Relaxed structures from a DFT study of interstitial As in MoS2 (P63/mmc)

They can include metastable forms and reference structures, such as a clean host or a free molecule. Learned potentials proposed many of the starting structures, and made any amorphous part.

A periodic cell (AsMo18S36, net moment 3 μB), relaxed in DD-RSH-CAM:
{"group": "P-1", "cell": {"a": 9.52, "b": 9.52, "c": 12.436, "alpha": 90.0, "beta": 90.0, "gamma": 120.0}, "sites": [["As", "1g", 0, 0.5, 0.5], ["Mo", "2i", 0.1109, 0.0549, 0.759], ["Mo", "2i", 0.1114, 0.7227, 0.7614], ["Mo", "2i", 0.1116, 0.3879, 0.7615], ["Mo", "2i", 0.2232, 0.6118, 0.2384], ["Mo", "2i", 0.2234, 0.2774, 0.237], ["Mo", "2i", 0.2239, 0.9468, 0.237], ["Mo", "2i", 0.4444, 0.0553, 0.7591], ["Mo", "2i", 0.4446, 0.3886, 0.7591], ["Mo", "2i", 0.4464, 0.7234, 0.7634], ["S", "2i", 0.11, 0.0549, 0.1154], ["S", "2i", 0.1116, 0.3889, 0.1155], ["S", "2i", 0.1117, 0.7226, 0.1157], ["S", "2i", 0.1126, 0.7246, 0.361], ["S", "2i", 0.113, 0.3877, 0.3607], ["S", "2i", 0.1135, 0.0565, 0.3625], ["S", "2i", 0.2213, 0.9434, 0.6361], ["S", "2i", 0.2214, 0.2778, 0.6363], ["S", "2i", 0.2219, 0.611, 0.8844], ["S", "2i", 0.2226, 0.9458, 0.8826], ["S", "2i", 0.2228, 0.2764, 0.8826], ["S", "2i", 0.2239, 0.6119, 0.6389], ["S", "2i", 0.4442, 0.722, 0.3638], ["S", "2i", 0.4444, 0.0566, 0.3626], ["S", "2i", 0.4445, 0.3872, 0.3624], ["S", "2i", 0.4458, 0.0546, 0.1152], ["S", "2i", 0.4458, 0.3908, 0.1152], ["S", "2i", 0.4465, 0.7232, 0.1173]]}

A periodic cell (AsMo18S36, charge -1), relaxed in DD-RSH-CAM:
55
Lattice="9.5196 0 0 4.7598 8.2442 0 0 0 12.4361" pbc="T T T"
S 1.617 0.894 1.404
S 7.9 0.887 1.403
S 3.207 3.639 1.425
S 6.315 3.632 1.424
S 9.52 3.676 1.356
S 4.76 6.387 1.443
S 7.934 6.437 1.409
S 11.099 6.434 1.41
S 4.754 0.901 1.455
Mo 9.513 1.806 2.871
Mo 7.901 4.595 2.887
Mo 11.13 4.591 2.889
Mo 6.349 7.316 2.948
Mo 12.684 7.309 2.947
Mo 3.163 1.816 2.972
Mo 6.344 1.81 2.97
Mo 4.76 4.556 2.973
Mo 9.513 7.31 2.974
S 9.518 3.713 4.276
S 1.554 0.902 4.457
S 4.758 0.901 4.512
S 7.959 0.896 4.454
S 3.154 3.664 4.496
S 6.37 3.656 4.495
S 4.761 6.404 4.496
S 7.92 6.391 4.486
S 11.114 6.389 4.487
S 9.516 2.573 6.265
S 3.155 1.798 7.997
S 6.357 1.791 7.995
S 4.76 4.557 7.979
S 7.979 4.551 8.04
S 11.059 4.554 8.043
S 6.367 7.303 8.005
S 9.513 7.292 8.009
S 12.674 7.312 8.002
As 9.521 1.777 8.152
Mo 4.759 0.909 9.521
Mo 3.176 3.649 9.52
Mo 6.352 3.642 9.518
Mo 4.762 6.394 9.513
Mo 11.12 6.388 9.548
Mo 1.671 0.84 9.609
Mo 7.857 0.847 9.609
Mo 7.92 6.379 9.552
Mo 9.523 3.725 9.678
S 4.763 4.56 11.03
S 9.517 7.314 11.048
S 3.219 1.839 11.077
S 6.297 1.832 11.077
S 9.52 1.781 11.088
S 7.862 4.578 11.108
S 11.174 4.588 11.108
S 6.336 7.25 11.088
S 12.702 7.255 11.088

A periodic cell (AsMo18S36, charge -2, net moment 1 μB), relaxed in DD-RSH-CAM:
55
Lattice="9.5196 0 0 4.7598 8.2442 0 0 0 12.4361" pbc="T T T"
S 1.603 0.933 1.742
S 4.756 0.941 1.716
S 7.95 0.911 1.712
S 3.188 3.658 1.72
S 6.329 3.656 1.718
S 9.519 3.651 1.708
S 4.759 6.442 1.706
S 7.92 6.421 1.704
S 11.107 6.419 1.706
Mo 7.923 4.574 3.225
Mo 11.101 4.57 3.23
Mo 9.507 7.337 3.227
Mo 3.176 1.84 3.301
Mo 6.34 1.838 3.284
Mo 9.53 1.832 3.275
Mo 4.761 4.569 3.287
Mo 6.351 7.341 3.268
Mo 12.684 7.328 3.258
S 1.59 0.918 4.814
S 4.765 0.905 4.794
S 7.935 0.918 4.791
S 3.16 3.683 4.793
S 6.355 3.669 4.784
S 9.516 3.687 4.77
S 4.761 6.418 4.788
S 7.948 6.404 4.762
S 11.079 6.403 4.761
S 9.518 1.827 7.642
S 7.924 4.576 7.645
S 11.119 4.561 7.636
S 6.344 7.326 7.639
S 9.513 7.339 7.636
S 12.689 7.326 7.615
S 3.199 1.841 7.669
S 6.331 1.841 7.667
S 4.763 4.557 7.66
Mo 9.518 3.675 9.143
Mo 7.939 6.406 9.145
Mo 11.103 6.404 9.128
Mo 1.595 0.917 9.171
Mo 4.772 0.907 9.202
Mo 7.928 0.903 9.162
Mo 3.177 3.674 9.199
Mo 6.356 3.67 9.204
Mo 4.749 6.413 9.154
S 3.171 1.826 10.724
S 6.359 1.823 10.725
S 9.52 1.805 10.72
S 4.759 4.593 10.721
S 7.949 4.588 10.712
S 11.091 4.586 10.71
S 6.33 7.333 10.718
S 9.523 7.303 10.714
S 12.676 7.312 10.688
As 4.758 8.242 12.434

A periodic cell (AsMo18S36, charge -3), relaxed in DD-RSH-CAM:
55
Lattice="9.5196 0 0 4.7598 8.2442 0 0 0 12.4361" pbc="T T T"
S 1.585 0.919 1.728
S 4.761 0.945 1.719
S 7.945 0.911 1.72
S 9.521 3.648 1.714
S 3.196 3.663 1.727
S 6.333 3.66 1.729
S 4.756 6.442 1.71
S 7.919 6.423 1.71
S 11.116 6.423 1.714
Mo 7.928 4.574 3.233
Mo 11.105 4.57 3.231
Mo 9.509 7.344 3.226
Mo 3.168 1.835 3.297
Mo 6.341 1.845 3.3
Mo 9.52 1.828 3.281
Mo 4.768 4.567 3.309
Mo 6.34 7.332 3.275
Mo 12.689 7.329 3.274
S 1.585 0.915 4.813
S 4.758 0.912 4.795
S 7.933 0.92 4.804
S 3.159 3.674 4.795
S 6.37 3.675 4.797
S 9.521 3.687 4.774
S 4.76 6.416 4.804
S 7.953 6.407 4.763
S 11.076 6.403 4.764
S 9.519 1.829 7.625
S 7.909 4.57 7.633
S 11.119 4.571 7.634
S 6.346 7.324 7.625
S 9.521 7.332 7.634
S 12.694 7.329 7.616
S 3.202 1.84 7.665
S 6.326 1.837 7.666
S 4.758 4.556 7.656
Mo 9.512 3.678 9.123
Mo 4.758 6.416 9.148
Mo 7.938 6.4 9.13
Mo 11.112 6.41 9.132
Mo 1.589 0.915 9.155
Mo 4.77 0.899 9.203
Mo 7.938 0.911 9.154
Mo 3.173 3.675 9.197
Mo 6.351 3.67 9.196
S 3.163 1.82 10.716
S 6.36 1.821 10.719
S 9.522 1.809 10.712
S 4.757 4.595 10.716
S 7.945 4.585 10.701
S 11.084 4.583 10.703
S 6.334 7.333 10.71
S 9.519 7.299 10.711
S 12.696 7.327 10.706
As 14.276 8.241 12.434

A periodic cell (AsMo18S36, net moment 1 μB), relaxed in DD-RSH-CAM:
55
Lattice="9.5196 0 0 4.7598 8.2442 0 0 0 12.4361" pbc="T T T"
S 1.621 0.946 1.732
S 4.759 0.935 1.695
S 7.94 0.924 1.69
S 3.185 3.659 1.692
S 6.332 3.658 1.681
S 9.517 3.659 1.68
S 4.762 6.436 1.677
S 7.928 6.415 1.676
S 11.098 6.41 1.677
Mo 6.335 1.846 3.249
Mo 9.521 1.839 3.239
Mo 4.763 4.566 3.242
Mo 7.923 4.574 3.203
Mo 11.098 4.573 3.207
Mo 6.353 7.332 3.23
Mo 9.509 7.325 3.207
Mo 12.678 7.327 3.217
Mo 3.19 1.846 3.263
S 9.513 3.681 4.747
S 4.757 6.416 4.748
S 7.939 6.402 4.742
S 11.089 6.404 4.738
S 1.593 0.92 4.772
S 4.77 0.9 4.769
S 7.93 0.916 4.756
S 3.167 3.687 4.767
S 6.345 3.669 4.76
S 3.19 1.84 7.691
S 6.339 1.842 7.688
S 9.522 1.828 7.682
S 4.766 4.564 7.683
S 7.933 4.575 7.67
S 11.112 4.557 7.663
S 6.349 7.329 7.673
S 9.509 7.344 7.66
S 12.686 7.324 7.657
Mo 1.6 0.918 9.212
Mo 4.77 0.919 9.223
Mo 7.926 0.912 9.2
Mo 3.181 3.671 9.223
Mo 6.356 3.67 9.227
Mo 9.516 3.678 9.187
Mo 4.758 6.405 9.19
Mo 7.944 6.399 9.181
Mo 11.089 6.398 9.166
S 4.762 4.586 10.75
S 7.946 4.586 10.748
S 11.093 4.586 10.737
S 6.34 7.32 10.739
S 9.52 7.31 10.735
S 12.658 7.299 10.697
S 3.181 1.834 10.753
S 6.351 1.83 10.753
S 9.517 1.809 10.752
As 4.759 8.243 12.433
